Relaxed structures: AlGaO3

One point defect at a time was put into AlGaO3: Ga vacancy; Al vacancy. The perfect cell has 40 atoms. Its lattice was held, and the atoms relaxed.

A neutral Ga vacancy in AlGaO3 (R3c), 40-atom cell, spin-polarized, relaxed in PBE (Quantum ESPRESSO):
{"group": "R3", "cell": {"a": 9.879, "c": 13.347}, "sites": [["Al", "3a", 0, 0, 0.3512], ["Al", "3a", 0, 0, 0.8334], ["Al", "9b", 0.0037, 0.5013, 0.8508], ["Al", "9b", 0.0081, 0.4992, 0.3514], ["Ga", "3a", 0, 0, 0.1397], ["Ga", "9b", 0.0018, 0.5022, 0.6416], ["Ga", "9b", 0.004, 0.5023, 0.1379], ["O", "9b", 0.0047, 0.3211, 0.5895], ["O", "9b", 0.0071, 0.1626, 0.7576], ["O", "9b", 0.0073, 0.6865, 0.0841], ["O", "9b", 0.008, 0.8532, 0.2534], ["O", "9b", 0.0103, 0.1865, 0.0864], ["O", "9b", 0.0164, 0.805, 0.5828], ["O", "9b", 0.1734, 0.154, 0.9203], ["O", "9b", 0.1759, 0.0231, 0.4223]]}

A neutral Al vacancy in AlGaO3 (R3c), 40-atom cell, spin-polarized, relaxed in PBE (Quantum ESPRESSO):
{"group": "R3", "cell": {"a": 9.879, "c": 13.347}, "sites": [["Al", "3a", 0, 0, 0.3526], ["Al", "9b", 0.1664, 0.8311, 0.1837], ["Al", "9b", 0.1667, 0.8296, 0.6851], ["Ga", "3a", 0, 0, 0.1422], ["Ga", "3a", 0, 0, 0.6627], ["Ga", "9b", 0.1671, 0.3383, 0.9744], ["Ga", "9b", 0.1689, 0.3423, 0.4744], ["O", "9b", 0.0065, 0.3496, 0.2483], ["O", "9b", 0.0078, 0.6565, 0.7559], ["O", "9b", 0.008, 0.8231, 0.5884], ["O", "9b", 0.0103, 0.1685, 0.744], ["O", "9b", 0.0121, 0.1843, 0.0831], ["O", "9b", 0.0121, 0.8556, 0.253], ["O", "9b", 0.1565, 0.688, 0.5875], ["O", "9b", 0.1754, 0.4899, 0.0862]]}
